Crystal record: MgPdNiIn (F-43m)

The starting structure is a calculated one from the Open Quantum Materials Database.

We optimised the atoms and lattice with plane-wave r2SCAN in our DFT code, keeping the symmetry. For comparison we relaxed it with the hybrid HSE06 (our DFT code).

Computing times, on virtual CPUs of a shared AMD EPYC server
Method | k-points | One run
r2SCAN (our DFT code) | 11×11×11 | 37 s on 1 CPU
LAK (VASP) | 11×11×11 | not given
HSEsol (our DFT code) | 9×9×9 | 79 s on 4 CPUs
HSE06 (our DFT code) | 9×9×9 | 76 s on 4 CPUs
One run is the wall time to compute the 4-atom cell from scratch, at fixed geometry with those k-points, plus any analysis of its bands, orbitals and charges, which differs between methods.

The properties listed below are for a state with no moment on Ni. The plasma energy is the unscreened one, from the bands' slopes on the Fermi surface, which was sampled on a fine grid of its own, and not on the k-mesh. It is not the plasmon's energy, which is shifted by transitions between bands. Among metals that have been measured, Drude fits to optical data mostly come within 10% of such values for simple and noble metals. They are up to about 40% lower for transition metals and their compounds, and lower still for strongly correlated ones. The resistivity is only the part that phonons cause in a perfect, ordered crystal, by the Boltzmann equation with harmonic phonons and no thermal expansion. In tests, half of 74 compounds measured 1.1 to 2 times r2SCAN's value, or 1.2 to 2.1 times PBEsol's, in part from their defects. A quarter measured more, carbides often several times as much, and a few about a third less than was computed. HSE06 tends to make a metal's bands too wide and its moments too large, so a GGA is often nearer to measurement.

The crystal is cubic (F-43m). Its primitive cell in POSCAR format:
MgPdNiIn
1.0
0 3.1448 3.1448
3.1448 0 3.1448
3.1448 3.1448 0
Mg Ni Pd In
1 1 1 1
Direct
0 0 0
0.75 0.75 0.75
0.25 0.25 0.25
0.5 0.5 0.5

Method | Formation energy (eV/atom) | Volume per atom (Å³) | Resistivity from phonons at 300 K (mean over directions), in μΩ cm | Drude plasma energy (mean over directions), in eV
r2SCAN | −0.417 | 15.55 | 7.32 | 7.09
HSE06 | −0.526 | 15.62 | n/a | n/a

It has no band gap in r2SCAN, and the states at the Fermi level are mainly Ni d and In p. It has none in HSEsol or HSE06 either. BLYP in the program VASP disagrees on the volume per atom, giving 16.87 Å³.

At 0 K, r2SCAN finds no imaginary vibration in a supercell of 256 atoms.